Monoclinic Pt3LiPd from first principles

Pt3LiPd was modelled from Pt3Pd2 (R-3m; itself made from Pt by substitution) by replacing 50% of the Pd by Li in an ordered pattern.

How was it computed?
VASP relaxed the cell in PBEsol, with PBE PAW potentials (Li_sv, Pd, Pt), a 520 eV cutoff, Gaussian smearing of 0.1 eV. A copy was also relaxed with the machine-learned potential PET-OMat-S.

Computing times, on virtual CPUs of a shared server
Method | k-points | One run
PBEsol (VASP) | 11×7×3 | 3.5 min on 2 CPUs
LAK (VASP) | 11×7×3 | 4.8 min on 4 CPUs
PET-OMat-S | n/a | under 1 s on 1 CPU
One run is the wall time to compute the 10-atom cell from scratch, at fixed geometry with those k-points, plus any analysis of its bands, orbitals and charges, which differs between methods.

The density of states is a broadened average over interpolated bands, and can be 20% or more from the value at the Fermi level itself.

Where are the atoms?
The crystal is monoclinic (P2/m). Its primitive cell in POSCAR format:
Pt3LiPd
1.0
2.7178 0 0
0 -4.6741 0.0236
0 1.6142 -11.2494
Li Pd Pt
2 2 6
Direct
0.5 0.0991 0.8019
0.5 0.9009 0.1981
0 0.5967 0.804
0 0.4033 0.196
0 0.2044 0.6027
0.5 0.7065 0.6091
0 0 0
0.5 0.5 0
0 0.7956 0.3973
0.5 0.2935 0.3909

What does the calculation predict?
Method | Formation energy (eV/atom) | Volume per atom (Å³) | Bulk modulus (GPa) | Density of states within 0.4 eV of E_F (states/eV per atom)
PBEsol | −0.301 | 14.28 | n/a | 0.82
PET-OMat-S | −0.330 | 14.88 | 174 | n/a

It has no band gap in PBEsol, and the states at the Fermi level are mainly Pt d and Pd d.

What is known of its stability?
At 0 K, PET-OMat-S finds no imaginary vibration in a supercell of 80 atoms. Its PBEsol energy of mixing from Pt3Pd2 and Pt3Li2 in the R-3m structure is −65 meV/atom.